Relaxed structures: Na3Ag2

Shear strain was applied to Na3Ag2 between [100] and [001]. The strain is the decrease of the right angle between them, in hundredths of a radian. Only the atoms relaxed in the strained cells.

Na3Ag2 (P4/mmm), unstable to distortion according to a learned potential, relaxed in PBEsol (VASP):
{"group": "P4/mmm", "cell": {"a": 3.716, "c": 17.393}, "sites": [["Ag", "2g", 0, 0, 0.2422], ["Ag", "2g", 0, 0, 0.4128], ["Na", "1a", 0, 0, 0], ["Na", "1d", 0.5, 0.5, 0.5], ["Na", "2h", 0.5, 0.5, 0.1427], ["Na", "2h", 0.5, 0.5, 0.3238]]}

Na3Ag2 (P4/mmm), +1.5% shear strain between [100] and [001], relaxed in PBEsol (VASP):
{"group": "P2/m", "cell": {"a": 3.716, "b": 3.716, "c": 17.391, "beta": 90.86}, "sites": [["Ag", "2m", 0.002, 0, 0.5873], ["Ag", "2m", 0.0062, 0, 0.7578], ["Na", "1a", 0, 0, 0], ["Na", "1h", 0.5, 0.5, 0.5], ["Na", "2n", 0.4942, 0.5, 0.1426], ["Na", "2n", 0.4962, 0.5, 0.3237]]}

Na3Ag2 (P4/mmm), +3% shear strain between [100] and [001], relaxed in PBEsol (VASP):
{"group": "P2/m", "cell": {"a": 3.717, "b": 3.716, "c": 17.392, "beta": 91.72}, "sites": [["Ag", "2m", 0.004, 0, 0.5872], ["Ag", "2m", 0.0126, 0, 0.7577], ["Na", "1a", 0, 0, 0], ["Na", "1h", 0.5, 0.5, 0.5], ["Na", "2n", 0.4874, 0.5, 0.1427], ["Na", "2n", 0.4924, 0.5, 0.3238]]}

Na3Ag2 (P4/mmm), +4.5% shear strain between [100] and [001], relaxed in PBEsol (VASP):
{"group": "P2/m", "cell": {"a": 3.717, "b": 3.716, "c": 17.394, "beta": 92.58}, "sites": [["Ag", "2m", 0.0065, 0, 0.5871], ["Ag", "2m", 0.0194, 0, 0.7575], ["Na", "1a", 0, 0, 0], ["Na", "1h", 0.5, 0.5, 0.5], ["Na", "2n", 0.481, 0.5, 0.1429], ["Na", "2n", 0.4879, 0.5, 0.3239]]}
